Monoclinic In2SiGeO7 from first principles

In2SiGeO7 was modelled from Y2Si2O7 (P21/c) by replacing Y by In, then replacing 50% of the Si by Ge in an ordered pattern.

Method
We optimised the atoms and lattice with plane-wave HSE06 in our DFT code, keeping the symmetry. For comparison we relaxed it with r2SCAN (our DFT code) and the machine-learned potential MACE-MPA-0+D3(BJ).

Computing times, on virtual CPUs of a shared AMD EPYC server
Method | k-points | One run
HSE06 (our DFT code) | 3×2×3 | 86 s on 2 CPUs
r2SCAN (our DFT code) | 4×2×4 | 73 s on 1 CPU
r2SCAN+D3(BJ) (our DFT code) | 4×2×4 | 40 s on 1 CPU
LMBJ (VASP) | 4×2×4 | not given
DD-r2SCANH (VASP) | 3×1×2 | not given
MACE-MPA-0+D3(BJ) | n/a | under 1 s on 1 CPU
One run is the wall time to compute the 22-atom cell from scratch, at fixed geometry with those k-points, plus any analysis of its bands, orbitals and charges, which differs between methods. One run of DD-r2SCANH (VASP) leaves out the run for its permittivity. Semilocal runs correct the energies, forces and stresses of HSE06 (our DFT code) for a coarse k-mesh, and a single run's time leaves them out.

The HSE06 k-mesh is coarse, which can put its gap about 0.05 eV off.

Structure
data_In2SiGeO7
_symmetry_space_group_name_H-M 'P21'
_symmetry_Int_Tables_number 4
_cell_length_a 4.834
_cell_length_b 10.409
_cell_length_c 5.451
_cell_angle_alpha 90
_cell_angle_beta 96.91
_cell_angle_gamma 90
loop_
_atom_site_label
_atom_site_fract_x
_atom_site_fract_y
_atom_site_fract_z
O1 0.0024 0.4943 0.2476
O2 0.1363 0.7134 0.5265
O3 0.1114 0.7906 0.0245
O4 0.3016 0.0439 0.359
O5 0.2944 0.4546 0.8784
O6 0.3944 0.1899 0.7963
O7 0.3751 0.3118 0.2892
Ge1 0.1377 0.1157 0.5942
Si1 0.1403 0.3843 0.0957
In1 0.6078 0.1527 0.1533
In2 0.3955 0.8488 0.3418

Properties
Property | Method and value
Band gap (eV) | HSE06 gives 4.19, r2SCAN gives 3.10
Formation energy (eV/atom) | HSE06 gives −2.012, r2SCAN gives −2.164, MACE-MPA-0+D3(BJ) gives −2.152
Volume per atom (Å³) | HSE06 gives 12.38, r2SCAN gives 12.36, MACE-MPA-0+D3(BJ) gives 12.62
Bulk modulus (GPa) | MACE-MPA-0+D3(BJ) gives 126

The hybrid DD-r2SCANH in the program VASP disagrees on the band gap, giving 5.77 eV.

Stability
At 0 K, HSE06 finds no imaginary vibration at the zone centre.